Relaxed structures: Ba2YTaO6

Films of Ba2YTaO6 with (110) faces were cut to different thicknesses. Each has the bulk's composition, and bare surfaces. The in-plane lattice was held at the bulk's, and all atoms relaxed.

The (110) surface of Ba2YTaO6 (Fm-3m), 6.0 Å film, relaxed in r2SCAN (VASP):
20
Lattice="5.9839 0 0 0 8.4625 0 0 0 18.7913" pbc="T T F"
O 1.465 0 6.84
O 4.519 0 6.84
Ta 2.992 0 7.884
Y 2.992 4.231 7.901
Ba 0 1.87 7.992
O 2.992 2.037 8.026
O 2.992 6.425 8.026
Ba 0 6.592 7.992
O 1.366 4.231 9.175
O 4.618 4.231 9.175
O 1.626 0 9.616
O 4.358 0 9.616
O 0 2.194 10.765
Ba 2.992 2.361 10.799
Ba 2.992 6.102 10.799
O 0 6.269 10.765
Y 0 0 10.89
Ta 0 4.231 10.908
O 1.527 4.231 11.952
O 4.457 4.231 11.952

The (110) surface of Ba2YTaO6 (Fm-3m), 8.9 Å film, relaxed in r2SCAN (VASP):
30
Lattice="5.9839 0 0 0 8.4625 0 0 0 21.7663" pbc="T T F"
O 1.464 0 6.629
O 4.52 0 6.629
Ta 2.992 0 7.688
Ba 0 1.779 7.84
Ba 0 6.684 7.84
O 2.992 2.066 7.867
O 2.992 6.396 7.867
Y 2.992 4.231 8.122
O 1.589 0 9.335
O 4.395 0 9.335
O 1.388 4.231 9.44
O 4.596 4.231 9.44
Y 0 0 10.883
Ba 2.992 1.898 10.883
O 0 2.255 10.883
Ta 0 4.231 10.883
O 0 6.208 10.883
Ba 2.992 6.565 10.883
O 1.388 4.231 12.326
O 4.596 4.231 12.326
O 1.589 0 12.432
O 4.395 0 12.432
Y 2.992 4.231 13.644
Ba 0 1.779 13.926
O 2.992 2.066 13.899
O 2.992 6.396 13.899
Ba 0 6.684 13.926
Ta 2.992 0 14.078
O 1.464 0 15.137
O 4.52 0 15.137

The (110) surface of Ba2YTaO6 (Fm-3m), 11.9 Å film, relaxed in r2SCAN (VASP):
40
Lattice="5.9839 0 0 0 8.4625 0 0 0 24.7413" pbc="T T F"
O 1.467 0 6.702
O 4.517 0 6.702
Ta 2.992 0 7.758
Ba 0 1.793 7.92
O 2.992 2.051 7.939
O 2.992 6.411 7.939
Ba 0 6.67 7.92
Y 2.992 4.231 8.018
O 1.365 4.231 9.303
O 4.619 4.231 9.303
O 1.597 0 9.436
O 4.387 0 9.436
Ba 2.992 2.012 10.819
O 0 2.243 10.833
Ta 0 4.231 10.827
O 0 6.22 10.833
Ba 2.992 6.45 10.819
Y 0 0 10.957
O 1.434 4.231 12.156
O 4.55 4.231 12.156
O 1.558 0 12.585
O 4.426 0 12.585
Y 2.992 4.231 13.785
Ta 2.992 0 13.914
O 2.992 1.989 13.909
Ba 0 2.219 13.923
Ba 0 6.244 13.923
O 2.992 6.474 13.909
O 1.395 4.231 15.306
O 4.589 4.231 15.306
O 1.627 0 15.438
O 4.357 0 15.438
Y 0 0 16.724
O 0 2.18 16.802
Ba 2.992 2.439 16.822
Ba 2.992 6.024 16.822
O 0 6.283 16.802
Ta 0 4.231 16.984
O 1.525 4.231 18.039
O 4.459 4.231 18.039
